Relaxed structures: CsCdBr3

A uniaxial stress strained CsCdBr3 along [11-20]. Positive strain is tensile. The atoms and the rest of the lattice relaxed, so that the only stress is the imposed one.

CsCdBr3 (P63/mmc), relaxed in PBE (Quantum ESPRESSO):
{"group": "P6_3/mmc", "cell": {"a": 7.897, "c": 6.912}, "sites": [["Br", "6h", 0.1626, 0.3252, 0.25], ["Cd", "2a", 0, 0, 0], ["Cs", "2d", "1/3", "2/3", 0.75]]}

CsCdBr3 (P63/mmc), relaxed in PBE+D3(BJ) (SIESTA):
{"group": "P6_3/mmc", "cell": {"a": 7.639, "c": 6.753}, "sites": [["Br", "6h", 0.1691, 0.3382, 0.25], ["Cd", "2a", 0, 0, 0], ["Cs", "2d", "1/3", "2/3", 0.75]]}

CsCdBr3 (P63/mmc), -1% uniaxial strain along [11-20], relaxed in PBE (Quantum ESPRESSO):
{"group": "Cmcm", "cell": {"a": 7.818, "b": 13.726, "c": 6.919}, "sites": [["Br", "4c", 0, 0.1622, 0.25], ["Br", "8g", 0.2456, 0.081, 0.75], ["Cd", "4a", 0, 0, 0], ["Cs", "4c", 0, 0.3329, 0.75]]}

CsCdBr3 (P63/mmc), -1% uniaxial strain along [11-20], relaxed in PBE+D3(BJ) (SIESTA):
{"group": "Cmcm", "cell": {"a": 7.563, "b": 13.276, "c": 6.762}, "sites": [["Br", "4c", 0, 0.1688, 0.25], ["Br", "8g", 0.2449, 0.4156, 0.25], ["Cd", "4a", 0, 0, 0], ["Cs", "4c", 0, 0.3329, 0.75]]}

CsCdBr3 (P63/mmc), +1% uniaxial strain along [11-20], relaxed in PBE (Quantum ESPRESSO):
{"group": "Cmcm", "cell": {"a": 7.976, "b": 13.629, "c": 6.905}, "sites": [["Br", "4c", 0, 0.163, 0.75], ["Br", "8g", 0.2422, 0.0816, 0.25], ["Cd", "4a", 0, 0, 0], ["Cs", "4c", 0, 0.3337, 0.25]]}

CsCdBr3 (P63/mmc), +1% uniaxial strain along [11-20], relaxed in PBE+D3(BJ) (SIESTA):
{"group": "Cmcm", "cell": {"a": 7.716, "b": 13.19, "c": 6.746}, "sites": [["Br", "4c", 0, 0.1695, 0.75], ["Br", "8g", 0.2478, 0.4153, 0.75], ["Cd", "4a", 0, 0, 0], ["Cs", "4c", 0, 0.3337, 0.25]]}

CsCdBr3 (P63/mmc), +2% uniaxial strain along [11-20], relaxed in PBE (Quantum ESPRESSO):
{"group": "Cmcm", "cell": {"a": 8.055, "b": 13.58, "c": 6.9}, "sites": [["Br", "4c", 0, 0.1633, 0.75], ["Br", "8g", 0.2404, 0.0818, 0.25], ["Cd", "4a", 0, 0, 0], ["Cs", "4c", 0, 0.334, 0.25]]}

CsCdBr3 (P63/mmc), +2% uniaxial strain along [11-20], relaxed in PBE+D3(BJ) (SIESTA):
{"group": "Cmcm", "cell": {"a": 7.792, "b": 13.145, "c": 6.738}, "sites": [["Br", "4c", 0, 0.1699, 0.75], ["Br", "8g", 0.2493, 0.4151, 0.75], ["Cd", "4a", 0, 0, 0], ["Cs", "4c", 0, 0.3342, 0.25]]}

CsCdBr3 (P63/mmc), +2% uniaxial strain along [11-20], other dimensions held, relaxed in PBE (Quantum ESPRESSO):
{"group": "Cmcm", "cell": {"a": 8.055, "b": 13.678, "c": 6.912}, "sites": [["Br", "4c", 0, 0.1624, 0.75], ["Br", "8g", 0.2401, 0.0813, 0.25], ["Cd", "4a", 0, 0, 0], ["Cs", "4c", 0, 0.3337, 0.25]]}

CsCdBr3 (P63/mmc), +2% uniaxial strain along [11-20], other dimensions held, relaxed in PBE+D3(BJ) (SIESTA):
{"group": "Cmcm", "cell": {"a": 7.792, "b": 13.232, "c": 6.752}, "sites": [["Br", "4c", 0, 0.169, 0.75], ["Br", "8g", 0.2496, 0.4155, 0.75], ["Cd", "4a", 0, 0, 0], ["Cs", "4c", 0, 0.3341, 0.25]]}
